Relaxed structures: Cu2Al3

The outermost plane of Al on both faces of a (0001) film of Cu2Al3 was replaced by Sn, Ta or Ir. The film has 10 atoms in its cell. They relaxed, at the in-plane lattice that an earlier step gave it.

A (0001) film of Cu2Al3, about 10 Å thick, relaxed in PBEsol (GPAW):
10
Lattice="4.0911 0 0 -2.0455 3.543 0 0 0 21.5069" pbc="T T F"
Al 2.046 1.181 6.503
Cu 0 2.362 7.37
Al 0 0 8.133
Cu 2.046 1.181 9.064
Al 0 2.362 9.976
Al 2.046 1.181 11.53
Cu 0 2.362 12.443
Al 0 0 13.374
Cu 2.046 1.181 14.137
Al 0 2.362 15.004

A (0001) film of Cu2Al3, about 10 Å thick, with Sn for the outermost Al, relaxed in PBEsol (GPAW):
10
Lattice="4.0911 0 0 -2.0455 3.543 0 0 0 21.4562" pbc="T T F"
Sn 2.046 1.181 6.134
Cu 0 2.362 7.514
Al 0 0 8.172
Cu 2.046 1.181 8.99
Al 0 2.362 10.002
Al 2.046 1.181 11.454
Cu 0 2.362 12.466
Al 0 0 13.284
Cu 2.046 1.181 13.942
Sn 0 2.362 15.322

A (0001) film of Cu2Al3, about 10 Å thick, with Ta for the outermost Al, spin-polarized, relaxed in PBEsol (GPAW):
10
Lattice="4.0911 0 0 -2.0455 3.543 0 0 0 21.4562" pbc="T T F"
Ta 2.046 1.181 6.341
Cu 0 2.362 7.408
Al 0 0 7.936
Cu 2.046 1.181 8.974
Al 0 2.362 9.998
Al 2.046 1.181 11.458
Cu 0 2.362 12.482
Al 0 0 13.52
Cu 2.046 1.181 14.048
Ta 0 2.362 15.115

A (0001) film of Cu2Al3, about 10 Å thick, with Ir for the outermost Al, relaxed in PBEsol (GPAW):
10
Lattice="4.0911 0 0 -2.0455 3.543 0 0 0 21.4562" pbc="T T F"
Ir 2.046 1.181 6.427
Al 0 0 6.974
Cu 0 2.362 7.656
Cu 2.046 1.181 8.936
Al 0 2.362 10.049
Al 2.046 1.181 11.407
Cu 0 2.362 12.521
Cu 2.046 1.181 13.801
Al 0 0 14.483
Ir 0 2.362 15.029
